PtGe4 (P4/nbm)

PtGe4 was derived from PtPb4 (P4/nbm) by replacing Pb by Ge.

The geometry is from PBEsol (VASP, 500 eV cutoff) under symmetry constraints. Values from the machine-learned potential MACE-MPA-0 follow a separate relaxation.

Computing times, on virtual CPUs of a shared server
Method | k-points | One run
PBEsol (VASP) | 6×6×7 | 2.7 min on 4 CPUs
LAK (VASP) | 6×6×7 | 9.1 min on 6 CPUs
MACE-MPA-0 | n/a | under 1 s on 1 CPU
One run is the wall time to compute the 10-atom cell from scratch, at fixed geometry with those k-points, plus any analysis of its bands, orbitals and charges, which differs between methods.

The density of states is a broadened average over interpolated bands, and can be 20% or more from the value at the Fermi level itself. In a related crystal, the density of states at E_F still moved on a denser k-mesh.

The crystal is tetragonal (P4/nbm). Its primitive cell in extended XYZ format, in Å:
10
Lattice="0 0 6.0157 -6.0157 0 0 0 -4.8635 0" pbc="T T T"
Pt -3.008 0 3.008
Pt 0 0 0
Ge -5.049 -1.274 3.975
Ge -2.041 -1.274 5.049
Ge -2.041 -3.59 0.967
Ge -3.975 -3.59 5.049
Ge -0.967 -3.59 3.975
Ge -5.049 -3.59 2.041
Ge -0.967 -1.274 2.041
Ge -3.975 -1.274 0.967

Property | PBEsol | MACE-MPA-0
Formation energy (eV/atom) | −0.151 | −0.090
Volume per atom (Å³) | 17.60 | 18.62
Bulk modulus (GPa) | n/a | 80
Density of states at E_F (states/eV per atom) | 0.40 | n/a

It has no band gap in PBEsol, and the states at the Fermi level are mainly Ge p and Pt d.

At 0 K, MACE-MPA-0 finds a vibration that is very soft or unstable.